Relaxed structures: MgZnO2

In MgZnO2, every Mg atom was replaced by Ca or Cd. Each began in the structure of MgZnO2, and the atoms and the lattice relaxed within its symmetry.

CaZnO2 (P3m1), relaxed in LDA (VASP):
{"group": "P3m1", "cell": {"a": 3.461, "c": 5.376}, "sites": [["Ca", "1a", 0, 0, 0.4918], ["O", "1a", 0, 0, 0.9107], ["O", "1c", "2/3", "1/3", 0.3572], ["Zn", "1c", "2/3", "1/3", 0.0009]]}

CdZnO2 (P3m1), relaxed in LDA (VASP):
{"group": "P3m1", "cell": {"a": 3.331, "c": 5.59}, "sites": [["Cd", "1a", 0, 0, 0.5125], ["O", "1a", 0, 0, 0.9007], ["O", "1c", "2/3", "1/3", 0.345], ["Zn", "1c", "2/3", "1/3", 0.0024]]}

CdZnO2 (P3m1), held on the lattice of MgZnO2, relaxed in LDA (VASP):
{"group": "P3m1", "cell": {"a": 3.232, "c": 5.069}, "sites": [["Cd", "1a", 0, 0, 0.5097], ["O", "1a", 0, 0, 0.92], ["O", "1c", "2/3", "1/3", 0.3474], ["Zn", "1c", "2/3", "1/3", 0.9835]]}
